Relaxed structures: Cd7ZnSe8

One point defect at a time was put into Cd7ZnSe8: Se vacancy (site 2 of 8); Se vacancy (site 8 of 8). The perfect cell has 32 atoms. Its lattice was held, and the atoms relaxed.

Cd7ZnSe8 (Cm), relaxed in HSE06:
{"group": "Cm", "cell": {"a": 29.117, "b": 4.302, "c": 7.464, "beta": 104.85}, "sites": [["Cd", "2a", 0.0015, 0, 0.3345], ["Cd", "2a", 0.1264, 0.5, 0.2888], ["Cd", "2a", 0.1282, 0, 0.7987], ["Cd", "2a", 0.2493, 0, 0.5836], ["Cd", "2a", 0.373, 0, 0.0433], ["Cd", "2a", 0.3734, 0.5, 0.5362], ["Cd", "2a", 0.499, 0, 0.8324], ["Se", "2a", 0.0936, 0.5, 0.9248], ["Se", "2a", 0.0959, 0, 0.4313], ["Se", "2a", 0.2208, 0.5, 0.3718], ["Se", "2a", 0.223, 0, 0.9048], ["Se", "2a", 0.3384, 0.5, 0.1713], ["Se", "2a", 0.3435, 0, 0.6777], ["Se", "2a", 0.4677, 0, 0.1362], ["Se", "2a", 0.4678, 0.5, 0.6319], ["Zn", "2a", 0.25, 0.5, 0.0845]]}

A neutral Se vacancy (site 2 of 8) in Cd7ZnSe8 (Cm), 32-atom cell, relaxed in HSE06:
31
Lattice="0 8.6031 0 -1.9152 -4.3015 7.2141 14.5594 -2.1508 0.0027" pbc="T T T"
Se 10.027 0.034 0.069
Se 9.942 4.267 0.092
Se 6.104 2.096 0.392
Se 6.134 6.509 0.395
Cd 14.122 0.059 1.266
Cd 14.133 4.242 1.274
Cd 10.474 -2.155 1.509
Cd 10.585 2.156 1.604
Se 2.19 2.061 1.875
Se 2.199 6.544 1.877
Se 13.026 -2.152 2.257
Se 13.117 2.151 2.515
Cd 3.227 4.3 2.628
Zn 6.49 -2.105 2.906
Zn 6.469 2.103 2.895
Cd 2.798 0.003 3.482
Se 8.888 -2.136 3.642
Se 8.865 2.135 3.629
Se 5.526 4.303 3.84
Se 5.442 -0.002 3.895
Cd -1.227 0.008 4.9
Cd 9.561 -4.32 5.045
Cd 9.535 0.018 5.103
Cd -0.746 4.301 5.268
Se 1.321 0.002 5.672
Se 12.146 -4.348 5.83
Se 12.137 0.052 5.841
Cd 5.538 -4.288 6.618
Cd 5.417 -0.009 6.611
Cd 1.556 -2.654 6.733
Cd 1.576 2.634 6.74

A neutral Se vacancy (site 2 of 8) in Cd7ZnSe8 (Cm), 32-atom cell, relaxed in PBEsol:
31
Lattice="0 8.5107 0 -1.893 -4.2554 7.1324 14.4187 -2.1277 0.0102" pbc="T T T"
Se 9.942 0.04 0.066
Se 9.841 4.216 0.092
Se 6.025 2.071 0.38
Se 6.059 6.445 0.385
Cd 13.971 0.069 1.256
Cd 13.986 4.183 1.268
Cd 10.375 -2.132 1.495
Cd 10.499 2.134 1.6
Se 2.154 2.026 1.858
Se 2.168 6.485 1.857
Se 12.901 -2.13 2.243
Se 12.994 2.126 2.538
Cd 3.202 4.253 2.585
Zn 6.422 -2.082 2.864
Zn 6.394 2.081 2.851
Cd 2.768 0.001 3.468
Se 8.793 -2.111 3.601
Se 8.763 2.109 3.581
Se 5.395 -0.002 3.843
Se 5.488 4.257 3.791
Cd -1.196 0.008 4.854
Cd 9.483 -4.278 4.977
Cd 9.452 0.022 5.046
Cd -0.68 4.251 5.251
Se 1.32 0.003 5.652
Se 12.044 -4.316 5.762
Se 12.03 0.062 5.776
Cd 5.497 -4.24 6.538
Cd 5.36 -0.008 6.533
Cd 1.531 -2.652 6.656
Cd 1.553 2.642 6.657

A neutral Se vacancy (site 2 of 8) in Cd7ZnSe8 (Cm), 32-atom cell, relaxed in r2SCAN:
31
Lattice="0 8.576 0 -1.9102 -4.288 7.196 14.5391 -2.144 0.0074" pbc="T T T"
Se 10.021 0.038 0.064
Se 9.926 4.25 0.091
Se 6.083 2.088 0.399
Se 6.116 6.492 0.403
Cd 14.093 0.064 1.263
Cd 14.107 4.222 1.275
Cd 10.46 -2.148 1.506
Cd 10.581 2.15 1.608
Se 2.179 2.046 1.875
Se 2.191 6.531 1.875
Se 13.005 -2.146 2.262
Se 13.102 2.143 2.539
Cd 3.239 4.286 2.594
Zn 6.479 -2.097 2.897
Zn 6.453 2.096 2.885
Cd 2.794 0.002 3.495
Se 8.862 -2.127 3.628
Se 8.835 2.126 3.61
Se 5.527 4.289 3.828
Se 5.442 -0.002 3.882
Cd -1.214 0.008 4.896
Cd 9.556 -4.31 5.02
Cd 9.525 0.021 5.087
Cd -0.701 4.285 5.278
Se 1.326 0.003 5.69
Se 12.135 -4.345 5.813
Se 12.122 0.06 5.827
Cd 5.538 -4.273 6.602
Cd 5.405 -0.009 6.598
Cd 1.549 -2.674 6.712
Cd 1.569 2.66 6.715

A neutral Se vacancy (site 8 of 8) in Cd7ZnSe8 (Cm), 32-atom cell, relaxed in HSE06:
31
Lattice="0 8.6031 0 -1.9152 -4.3015 7.2141 14.5594 -2.1508 0.0027" pbc="T T T"
Se 9.979 0.003 0.274
Se 6.329 2.191 0.579
Se 6.344 6.415 0.572
Cd 14.117 -0.005 1.202
Cd -0.311 6.462 1.208
Cd 10.227 2.657 1.28
Cd 10.21 5.935 1.276
Se 2.175 2.122 1.926
Se 2.262 6.481 1.906
Se 12.848 -2.21 2.061
Se 12.873 2.212 2.072
Zn 6.435 -2.11 3.077
Zn 6.441 2.11 3.08
Cd 2.849 4.293 3.315
Cd 2.948 0.009 3.393
Se 8.878 -2.251 3.634
Se 8.883 2.252 3.633
Se 5.44 4.301 3.976
Se 5.535 0.001 4.158
Cd 9.864 0 4.437
Cd 13.29 -2.19 4.696
Cd -1.239 4.339 4.709
Cd 9.463 -4.301 5.269
Se 1.291 -0.012 5.478
Se 1.322 4.311 5.502
Se 12.138 0.002 5.707
Se 12.085 -4.305 5.76
Cd 5.536 -4.294 6.685
Cd 1.875 2.126 6.941
Cd 1.84 -2.129 6.992
Cd 6.005 -0.003 7.025

A neutral Se vacancy (site 8 of 8) in Cd7ZnSe8 (Cm), 32-atom cell, relaxed in PBEsol:
31
Lattice="0 8.5107 0 -1.893 -4.2554 7.1324 14.4187 -2.1277 0.0102" pbc="T T T"
Se 9.886 0.004 0.319
Se 6.27 2.176 0.581
Se 6.289 6.337 0.572
Cd 13.976 -0.004 1.195
Cd 10.09 5.833 1.25
Cd -0.299 6.395 1.2
Cd 10.11 2.667 1.254
Se 2.147 2.094 1.912
Se 2.249 6.416 1.887
Se 12.697 -2.188 2.023
Se 12.727 2.193 2.038
Zn 6.373 -2.088 3.051
Zn 6.38 2.087 3.055
Cd 2.832 4.247 3.28
Cd 2.942 0.01 3.367
Se 8.786 -2.242 3.594
Se 8.792 2.244 3.593
Se 5.399 4.254 3.938
Se 5.502 0.001 4.135
Cd 9.777 0.001 4.369
Cd 13.155 -2.166 4.63
Cd -1.223 4.29 4.641
Cd 9.367 -4.255 5.241
Se 1.272 -0.015 5.409
Se 1.311 4.267 5.441
Se 12.028 0.003 5.65
Se 11.97 -4.261 5.696
Cd 5.493 -4.248 6.622
Cd 1.826 -2.102 6.918
Cd 1.867 2.099 6.857
Cd 5.988 -0.005 6.964

A neutral Se vacancy (site 8 of 8) in Cd7ZnSe8 (Cm), 32-atom cell, relaxed in r2SCAN:
31
Lattice="0 8.576 0 -1.9102 -4.288 7.196 14.5391 -2.144 0.0074" pbc="T T T"
Se 9.961 0.004 0.303
Se 6.318 2.192 0.59
Se 6.337 6.387 0.581
Cd 14.088 -0.004 1.207
Cd -0.307 6.443 1.21
Cd 10.199 2.683 1.26
Cd 10.181 5.883 1.257
Se 2.163 2.112 1.928
Se 2.261 6.464 1.903
Se 12.809 -2.205 2.052
Se 12.837 2.209 2.066
Zn 6.433 -2.105 3.074
Zn 6.44 2.105 3.077
Cd 2.856 4.28 3.309
Cd 2.965 0.01 3.392
Se 8.86 -2.254 3.624
Se 8.865 2.256 3.622
Se 5.445 4.287 3.967
Se 5.548 0.001 4.154
Cd 9.865 0.001 4.389
Cd 13.27 -2.183 4.68
Cd -1.231 4.324 4.693
Cd 9.445 -4.288 5.28
Se 1.288 -0.015 5.459
Se 1.325 4.299 5.49
Se 12.118 0.002 5.699
Se 12.067 -4.293 5.75
Cd 5.528 -4.28 6.676
Cd 1.879 2.115 6.923
Cd 1.837 -2.119 6.983
Cd 6.03 -0.004 7.019
